Relaxed structures: Sr4AgCu3

A uniaxial stress strained Sr4AgCu3 along [100]. Positive strain is tensile. Indices refer to the conventional cell of the ordered crystal (Pmm2). The atoms and the rest of the lattice relaxed, so that the only stress is the imposed one.

Sr4AgCu3 (Pmm2), -1% uniaxial strain along [100], relaxed in r2SCAN (VASP):
{"group": "Pmm2", "cell": {"a": 4.41, "b": 4.514, "c": 11.688}, "sites": [["Ag", "1d", 0.5, 0.5, 0.0833], ["Cu", "1a", 0, 0, 0.6917], ["Cu", "1b", 0, 0.5, 0.5919], ["Cu", "1c", 0.5, 0, 0.2078], ["Sr", "1a", 0, 0, 0.0033], ["Sr", "1b", 0, 0.5, 0.288], ["Sr", "1c", 0.5, 0, 0.5048], ["Sr", "1d", 0.5, 0.5, 0.7789]]}

Sr4AgCu3 (Pmm2), -1% uniaxial strain along [100], relaxed in PBEsol (VASP):
{"group": "Pmm2", "cell": {"a": 4.321, "b": 4.462, "c": 11.542}, "sites": [["Ag", "1d", 0.5, 0.5, 0.0823], ["Cu", "1a", 0, 0, 0.6941], ["Cu", "1b", 0, 0.5, 0.5904], ["Cu", "1c", 0.5, 0, 0.2079], ["Sr", "1a", 0, 0, 0.0025], ["Sr", "1b", 0, 0.5, 0.2882], ["Sr", "1c", 0.5, 0, 0.5047], ["Sr", "1d", 0.5, 0.5, 0.7795]]}

Sr4AgCu3 (Pmm2), -0.5% uniaxial strain along [100], relaxed in r2SCAN (VASP):
{"group": "Pmm2", "cell": {"a": 4.432, "b": 4.51, "c": 11.655}, "sites": [["Ag", "1d", 0.5, 0.5, 0.0834], ["Cu", "1a", 0, 0, 0.6916], ["Cu", "1b", 0, 0.5, 0.592], ["Cu", "1c", 0.5, 0, 0.2078], ["Sr", "1a", 0, 0, 0.0031], ["Sr", "1b", 0, 0.5, 0.2881], ["Sr", "1c", 0.5, 0, 0.5047], ["Sr", "1d", 0.5, 0.5, 0.779]]}

Sr4AgCu3 (Pmm2), -0.5% uniaxial strain along [100], relaxed in PBEsol (VASP):
{"group": "Pmm2", "cell": {"a": 4.343, "b": 4.458, "c": 11.513}, "sites": [["Ag", "1d", 0.5, 0.5, 0.0824], ["Cu", "1a", 0, 0, 0.694], ["Cu", "1b", 0, 0.5, 0.5905], ["Cu", "1c", 0.5, 0, 0.2079], ["Sr", "1a", 0, 0, 0.0024], ["Sr", "1b", 0, 0.5, 0.2883], ["Sr", "1c", 0.5, 0, 0.5046], ["Sr", "1d", 0.5, 0.5, 0.7795]]}

Sr4AgCu3 (Pmm2), +0.5% uniaxial strain along [100], relaxed in r2SCAN (VASP):
{"group": "Pmm2", "cell": {"a": 4.476, "b": 4.501, "c": 11.592}, "sites": [["Ag", "1d", 0.5, 0.5, 0.0835], ["Cu", "1a", 0, 0, 0.6916], ["Cu", "1b", 0, 0.5, 0.5921], ["Cu", "1c", 0.5, 0, 0.2076], ["Sr", "1a", 0, 0, 0.0028], ["Sr", "1b", 0, 0.5, 0.2884], ["Sr", "1c", 0.5, 0, 0.5045], ["Sr", "1d", 0.5, 0.5, 0.7791]]}

Sr4AgCu3 (Pmm2), +0.5% uniaxial strain along [100], relaxed in PBEsol (VASP):
{"group": "Pmm2", "cell": {"a": 4.386, "b": 4.449, "c": 11.455}, "sites": [["Ag", "1d", 0.5, 0.5, 0.0826], ["Cu", "1a", 0, 0, 0.6937], ["Cu", "1b", 0, 0.5, 0.5907], ["Cu", "1c", 0.5, 0, 0.2079], ["Sr", "1a", 0, 0, 0.0023], ["Sr", "1b", 0, 0.5, 0.2885], ["Sr", "1c", 0.5, 0, 0.5045], ["Sr", "1d", 0.5, 0.5, 0.7796]]}

Sr4AgCu3 (Pmm2), +1% uniaxial strain along [100], relaxed in r2SCAN (VASP):
{"group": "Pmm2", "cell": {"a": 4.497, "b": 4.499, "c": 11.563}, "sites": [["Ag", "1d", 0.5, 0.5, 0.9164], ["Cu", "1a", 0, 0, 0.3084], ["Cu", "1b", 0, 0.5, 0.7925], ["Cu", "1c", 0.5, 0, 0.4077], ["Sr", "1a", 0, 0, 0.9974], ["Sr", "1b", 0, 0.5, 0.4956], ["Sr", "1c", 0.5, 0, 0.7115], ["Sr", "1d", 0.5, 0.5, 0.2208]]}

Sr4AgCu3 (Pmm2), +1% uniaxial strain along [100], relaxed in PBEsol (VASP):
{"group": "Pmm2", "cell": {"a": 4.408, "b": 4.444, "c": 11.427}, "sites": [["Ag", "1d", 0.5, 0.5, 0.0826], ["Cu", "1a", 0, 0, 0.6936], ["Cu", "1b", 0, 0.5, 0.5907], ["Cu", "1c", 0.5, 0, 0.2079], ["Sr", "1a", 0, 0, 0.0022], ["Sr", "1b", 0, 0.5, 0.2886], ["Sr", "1c", 0.5, 0, 0.5044], ["Sr", "1d", 0.5, 0.5, 0.7796]]}

Sr4AgCu3 (Pmm2), +1% uniaxial strain along [100], other dimensions held, relaxed in r2SCAN (VASP):
{"group": "Pmm2", "cell": {"a": 4.499, "b": 4.505, "c": 11.622}, "sites": [["Ag", "1d", 0.5, 0.5, 0.0838], ["Cu", "1a", 0, 0, 0.6913], ["Cu", "1b", 0, 0.5, 0.5925], ["Cu", "1c", 0.5, 0, 0.2073], ["Sr", "1a", 0, 0, 0.0031], ["Sr", "1b", 0, 0.5, 0.2881], ["Sr", "1c", 0.5, 0, 0.5046], ["Sr", "1d", 0.5, 0.5, 0.779]]}

Sr4AgCu3 (Pmm2), +1% uniaxial strain along [100], other dimensions held, relaxed in PBEsol (VASP):
{"group": "Pmm2", "cell": {"a": 4.408, "b": 4.453, "c": 11.483}, "sites": [["Ag", "1d", 0.5, 0.5, 0.0828], ["Cu", "1a", 0, 0, 0.6932], ["Cu", "1b", 0, 0.5, 0.591], ["Cu", "1c", 0.5, 0, 0.2077], ["Sr", "1a", 0, 0, 0.0026], ["Sr", "1b", 0, 0.5, 0.2883], ["Sr", "1c", 0.5, 0, 0.5046], ["Sr", "1d", 0.5, 0.5, 0.7795]]}
